Relaxed structures: V3Pd

The amount of Ga in V3Pd was varied, by putting it in place of one Pd atom in cells of 32 and 16 atoms. In each cell the atoms and the lattice relaxed.

Ga substituting for Pd in V3Pd (Pm-3n), 12.5% Ga, relaxed in r2SCAN:
{"group": "Im-3", "cell": {"a": 9.551}, "sites": [["Ga", "2a", 0, 0, 0], ["Pd", "6b", 0, 0, 0.5], ["Pd", "8c", 0.25, 0.25, 0.25], ["V", "24g", 0, 0.2437, 0.1279], ["V", "24g", 0, 0.2516, 0.3781]]}

Ga substituting for Pd in V3Pd (Pm-3n), 12.5% Ga, relaxed in PBEsol:
{"group": "Im-3", "cell": {"a": 9.49}, "sites": [["Ga", "2a", 0, 0, 0], ["Pd", "6b", 0, 0, 0.5], ["Pd", "8c", 0.25, 0.25, 0.25], ["V", "24g", 0, 0.2447, 0.1278], ["V", "24g", 0, 0.2516, 0.3771]]}

Ga substituting for Pd in V3Pd (Pm-3n), 12.5% Ga, relaxed in r2SCAN+SOC:
{"group": "Im-3", "cell": {"a": 9.55}, "sites": [["Ga", "2a", 0, 0, 0], ["Pd", "6b", 0, 0, 0.5], ["Pd", "8c", 0.25, 0.25, 0.25], ["V", "24g", 0, 0.2436, 0.1279], ["V", "24g", 0, 0.2517, 0.378]]}

Ga substituting for Pd in V3Pd (Pm-3n), 12.5% Ga, relaxed in HSE06:
{"group": "Im-3", "cell": {"a": 9.512}, "sites": [["Ga", "2a", 0, 0, 0], ["Pd", "6b", 0, 0, 0.5], ["Pd", "8c", 0.25, 0.25, 0.25], ["V", "24g", 0, 0.2398, 0.1287], ["V", "24g", 0, 0.2511, 0.3807]]}

Ga substituting for Pd in V3Pd (Pm-3n), 25% Ga, relaxed in r2SCAN:
{"group": "Fm-3", "cell": {"a": 9.539}, "sites": [["Ga", "4a", 0, 0, 0], ["Pd", "4b", 0, 0, 0.5], ["Pd", "8c", 0.25, 0.25, 0.25], ["V", "48h", 0, 0.1258, 0.2436]]}

Ga substituting for Pd in V3Pd (Pm-3n), 25% Ga, relaxed in PBEsol:
{"group": "Fm-3", "cell": {"a": 9.479}, "sites": [["Ga", "4a", 0, 0, 0], ["Pd", "4b", 0, 0, 0.5], ["Pd", "8c", 0.25, 0.25, 0.25], ["V", "48h", 0, 0.1261, 0.2439]]}

Ga substituting for Pd in V3Pd (Pm-3n), 25% Ga, relaxed in r2SCAN+SOC:
{"group": "Fm-3", "cell": {"a": 9.539}, "sites": [["Ga", "4a", 0, 0, 0], ["Pd", "4b", 0, 0, 0.5], ["Pd", "8c", 0.25, 0.25, 0.25], ["V", "48h", 0, 0.1258, 0.2436]]}

Ga substituting for Pd in V3Pd (Pm-3n), 25% Ga, relaxed in HSE06:
{"group": "Fm-3", "cell": {"a": 9.492}, "sites": [["Ga", "4a", 0, 0, 0], ["Pd", "4b", 0, 0, 0.5], ["Pd", "8c", 0.25, 0.25, 0.25], ["V", "48h", 0, 0.126, 0.2416]]}
